Relaxed structures: Na2MoO4

One point defect at a time was put into Na2MoO4: O vacancy; Na vacancy. The perfect cell has 28 atoms. Its lattice was held, and the atoms relaxed.

Na2MoO4 (Fd-3m), relaxed in r2SCAN (VASP):
{"group": "Fd-3m", "origin": 2, "cell": {"a": 9.054}, "sites": [["Mo", "8b", 0.125, 0.125, 0.625], ["Na", "16c", 0, 0, 0], ["O", "32e", 0.0117, 0.0117, 0.7383]]}

A neutral O vacancy in Na2MoO4 (Fd-3m), 28-atom cell, relaxed in r2SCAN (VASP):
27
Lattice="0 -4.5272 -4.5272 0 -4.5272 4.5272 -9.0545 0 0" pbc="T T T"
Mo -4.479 -4.509 -4.509
O -5.558 -3.508 -3.508
Na -7.927 -3.374 -3.374
O -1.186 -3.369 -3.369
O -7.837 -5.76 -3.29
Na -1.128 -5.674 -3.333
Mo -2.433 -2.469 -2.469
Mo -6.81 -6.781 -2.254
O -7.837 -7.818 -1.233
O -5.798 -5.752 -1.225
O -3.315 -3.338 -1.201
Na -1.128 -7.861 -1.146
Na -3.424 -5.673 -1.145
Na -5.65 -3.387 -1.108
Na -7.814 -1.109 -1.109
O -1.017 -5.529 -1.001
O -8.031 -3.467 -0.993
O -5.51 -1.007 -1.007
Mo -0.003 -4.499 0.028
O -3.472 -1.049 1.026
Na -5.65 -5.635 1.14
O -8.031 -5.52 1.06
O -1.017 -3.466 1.061
Na -3.378 -3.413 1.114
O -3.315 -5.729 1.19
O -5.775 -3.271 1.256
O -3.472 -3.501 3.478
